Relaxed structures: TaMoAs4

In TaMoAs4, one Ta atom in 6 was replaced by Zr or Nb. All runs used one cell of 36 atoms, in which the atoms and the lattice relaxed.

TaMoAs4 (Cm), relaxed in r2SCAN (VASP):
{"group": "Cm", "cell": {"a": 9.219, "b": 3.383, "c": 7.753, "beta": 119.29}, "sites": [["As", "2a", 0.0065, 0, 0.662], ["As", "2a", 0.0602, 0.5, 0.3055], ["As", "2a", 0.2523, 0.5, 0.0942], ["As", "2a", 0.2959, 0, 0.7243], ["Mo", "2a", 0.3105, 0, 0.3961], ["Ta", "2a", 0.4986, 0.5, 0.9999]]}

TaMoAs4 (Cm), relaxed in PBEsol (VASP):
{"group": "Cm", "cell": {"a": 9.196, "b": 3.32, "c": 7.72, "beta": 119.09}, "sites": [["As", "2a", 0.0063, 0, 0.6619], ["As", "2a", 0.0599, 0.5, 0.3082], ["As", "2a", 0.2533, 0.5, 0.0925], ["As", "2a", 0.2956, 0, 0.7238], ["Mo", "2a", 0.3093, 0, 0.3955], ["Ta", "2a", 0.4997, 0.5, 0.0001]]}

TaMoAs4 (Cm), relaxed in BEEF-vdW (VASP):
{"group": "Cm", "cell": {"a": 9.336, "b": 3.381, "c": 7.812, "beta": 119.18}, "sites": [["As", "2a", 0.0057, 0, 0.6616], ["As", "2a", 0.0604, 0.5, 0.307], ["As", "2a", 0.2526, 0.5, 0.0928], ["As", "2a", 0.2963, 0, 0.7246], ["Mo", "2a", 0.3094, 0, 0.3953], ["Ta", "2a", 0.4997, 0.5, 0.0005]]}

Zr substituting for Ta in TaMoAs4 (Cm), 1 in 6, relaxed in r2SCAN (VASP):
36
Lattice="-0.8395 5.0916 -6.7707 -0.8395 -5.0916 -6.7707 -9.2549 0 0.013" pbc="T T T"
As -4.377 0 -12.884
As -6.917 0 -11.477
Mo -4.935 -1.706 -10.854
Mo -4.935 1.706 -10.854
Mo -9.543 0 -10.847
As -8.76 -1.696 -9.054
As -4.133 0 -9.063
As -8.76 1.696 -9.054
As -1.695 -3.363 -8.668
As -1.695 3.363 -8.668
As -6.317 -1.699 -8.629
As -1.693 0 -8.646
As -6.317 1.699 -8.629
Ta -5.487 -3.386 -6.758
Ta -0.854 -1.679 -6.774
Ta -5.478 0 -6.763
Ta -0.854 1.679 -6.774
Ta -5.487 3.386 -6.758
As -8.093 -3.356 -6.079
As -3.492 -1.695 -6.126
As -8.113 0 -6.124
As -3.492 1.695 -6.126
As -8.093 3.356 -6.079
As -1.442 -3.356 -4.677
As -6.057 -1.694 -4.702
As -1.428 0 -4.691
As -6.057 1.694 -4.702
As -1.442 3.356 -4.677
Mo -8.714 -1.701 -4.085
Mo -4.073 0 -4.081
Mo -8.714 1.701 -4.085
As -3.281 -1.706 -2.284
As -7.886 0 -2.318
As -3.281 1.706 -2.284
As -5.468 0 -1.869
Zr -0.032 0 0.001

Zr substituting for Ta in TaMoAs4 (Cm), 1 in 6, relaxed in PBEsol (VASP):
36
Lattice="-0.8483 4.9888 -6.7681 -0.8483 -4.9888 -6.7681 -9.2258 0 -0.0026" pbc="T T T"
Zr -1.718 0 -13.528
As -4.366 0 -12.898
As -6.924 0 -11.459
Mo -4.949 -1.667 -10.861
Mo -9.541 0 -10.863
Mo -4.949 1.667 -10.861
As -8.745 -1.663 -9.058
As -4.137 0 -9.064
As -8.745 1.663 -9.058
As -1.703 -3.297 -8.675
As -1.698 0 -8.656
As -1.703 3.297 -8.675
As -6.308 -1.663 -8.64
As -6.308 1.663 -8.64
Ta -5.473 -3.318 -6.764
Ta -0.849 -1.646 -6.769
Ta -5.461 0 -6.771
Ta -0.849 1.646 -6.769
Ta -5.473 3.318 -6.764
As -8.065 -3.291 -6.105
As -3.474 -1.661 -6.142
As -8.079 0 -6.146
As -3.474 1.661 -6.142
As -8.065 3.291 -6.105
As -1.459 -3.292 -4.657
As -6.058 -1.658 -4.687
As -1.447 0 -4.673
As -6.058 1.658 -4.687
As -1.459 3.292 -4.657
Mo -8.706 -1.668 -4.101
Mo -4.08 0 -4.09
Mo -8.706 1.668 -4.101
As -3.283 -1.67 -2.288
As -7.879 0 -2.321
As -3.283 1.67 -2.288
As -5.456 0 -1.879

Zr substituting for Ta in TaMoAs4 (Cm), 1 in 6, relaxed in BEEF-vdW (VASP):
36
Lattice="-0.8612 5.083 -6.8424 -0.8612 -5.083 -6.8424 -9.3684 0 -0.0024" pbc="T T T"
Zr -1.747 0 -13.675
As -4.445 0 -13.039
As -7.024 0 -11.594
Mo -5.023 -1.7 -10.983
Mo -9.686 0 -10.983
Mo -5.023 1.7 -10.983
As -8.885 -1.695 -9.158
As -4.204 0 -9.163
As -8.885 1.695 -9.158
As -1.725 -3.358 -8.763
As -1.725 3.358 -8.763
As -6.401 -1.695 -8.728
As -1.72 0 -8.743
As -6.401 1.695 -8.728
Ta -5.56 -3.38 -6.834
Ta -0.864 -1.676 -6.839
Ta -5.547 0 -6.84
Ta -0.864 1.676 -6.839
Ta -5.56 3.38 -6.834
As -8.199 -3.353 -6.17
As -3.537 -1.693 -6.207
As -8.214 0 -6.209
As -3.537 1.693 -6.207
As -8.199 3.353 -6.17
As -1.471 -3.352 -4.717
As -6.143 -1.69 -4.747
As -1.46 0 -4.733
As -6.143 1.69 -4.747
As -1.471 3.352 -4.717
Mo -8.839 -1.699 -4.149
Mo -4.14 0 -4.138
Mo -8.839 1.699 -4.149
As -3.336 -1.702 -2.314
As -8.002 0 -2.35
As -3.336 1.702 -2.314
As -5.537 0 -1.895

Nb substituting for Ta in TaMoAs4 (Cm), 1 in 6, relaxed in r2SCAN (VASP):
36
Lattice="-0.8328 5.0715 -6.7637 -0.8328 -5.0715 -6.7637 -9.2161 0 0.0173" pbc="T T T"
As -4.304 0 -12.883
As -6.872 0 -11.451
Mo -4.909 -1.691 -10.839
Mo -9.519 0 -10.829
Mo -4.909 1.691 -10.839
As -8.713 -1.691 -9.036
As -4.106 0 -9.044
As -8.713 1.691 -9.036
As -1.671 -3.379 -8.632
As -6.282 -1.692 -8.618
As -1.675 0 -8.625
As -6.282 1.692 -8.618
As -1.671 3.379 -8.632
Ta -5.452 -3.382 -6.757
Ta -0.845 -1.692 -6.764
Ta -5.454 0 -6.756
Ta -0.845 1.692 -6.764
Ta -5.452 3.382 -6.757
As -8.079 -3.384 -6.111
As -3.47 -1.692 -6.118
As -8.079 0 -6.111
As -3.47 1.692 -6.118
As -8.079 3.384 -6.111
As -1.429 -3.384 -4.696
As -6.041 -1.692 -4.689
As -1.432 0 -4.697
As -6.041 1.692 -4.689
As -1.429 3.384 -4.696
Mo -8.68 -1.687 -4.068
Mo -4.074 0 -4.079
Mo -8.68 1.687 -4.068
As -3.271 -1.689 -2.283
As -7.882 0 -2.278
As -3.271 1.689 -2.283
As -5.449 0 -1.855
Nb -0.009 0 -0.007

Nb substituting for Ta in TaMoAs4 (Cm), 1 in 6, relaxed in PBEsol (VASP):
36
Lattice="-0.8441 4.9773 -6.7488 -0.8441 -4.9773 -6.7488 -9.1959 0 -0.0005" pbc="T T T"
As -4.303 0 -12.872
As -6.893 0 -11.418
Mo -4.927 -1.659 -10.827
Mo -9.527 0 -10.826
Mo -4.927 1.659 -10.827
As -8.714 -1.66 -9.031
As -4.116 0 -9.029
As -8.714 1.66 -9.031
As -1.684 -3.318 -8.615
As -6.285 -1.66 -8.613
As -1.688 0 -8.612
As -6.285 1.66 -8.613
As -1.684 3.318 -8.615
Ta -5.446 -3.319 -6.749
Ta -0.848 -1.66 -6.747
Ta -5.446 0 -6.748
Ta -0.848 1.66 -6.747
Ta -5.446 3.319 -6.749
As -8.059 -3.322 -6.125
As -3.459 -1.661 -6.122
As -8.058 0 -6.124
As -3.459 1.661 -6.122
As -8.059 3.322 -6.125
As -1.449 -3.322 -4.669
As -6.05 -1.66 -4.67
As -1.451 0 -4.669
As -6.05 1.66 -4.67
As -1.449 3.322 -4.669
Mo -8.678 -1.656 -4.08
Mo -4.082 0 -4.081
Mo -8.678 1.656 -4.08
As -3.269 -1.658 -2.283
As -7.871 0 -2.285
As -3.269 1.658 -2.283
As -5.441 0 -1.865
Nb -0.001 0 -0.005

Nb substituting for Ta in TaMoAs4 (Cm), 1 in 6, relaxed in BEEF-vdW (VASP):
36
Lattice="-0.8566 5.07 -6.8257 -0.8566 -5.07 -6.8257 -9.3352 0 -0.0003" pbc="T T T"
As -4.377 0 -13.016
As -6.987 0 -11.556
Mo -5 -1.691 -10.953
Mo -9.67 0 -10.951
Mo -5 1.691 -10.953
As -8.849 -1.69 -9.134
As -4.183 0 -9.135
As -8.849 1.69 -9.134
As -1.705 -3.379 -8.709
As -6.377 -1.691 -8.705
As -1.71 0 -8.703
As -6.377 1.691 -8.705
As -1.705 3.379 -8.709
Ta -5.529 -3.381 -6.822
Ta -0.862 -1.691 -6.82
Ta -5.531 0 -6.822
Ta -0.862 1.691 -6.82
Ta -5.529 3.381 -6.822
As -8.189 -3.384 -6.192
As -3.52 -1.691 -6.19
As -8.189 0 -6.191
As -3.52 1.691 -6.19
As -8.189 3.384 -6.192
As -1.461 -3.383 -4.73
As -6.133 -1.691 -4.732
As -1.463 0 -4.73
As -6.133 1.691 -4.732
As -1.461 3.383 -4.73
Mo -8.806 -1.687 -4.128
Mo -4.142 0 -4.13
Mo -8.806 1.687 -4.128
As -3.322 -1.689 -2.31
As -7.995 0 -2.314
As -3.322 1.689 -2.31
As -5.519 0 -1.88
Nb -0.003 0 -0.004
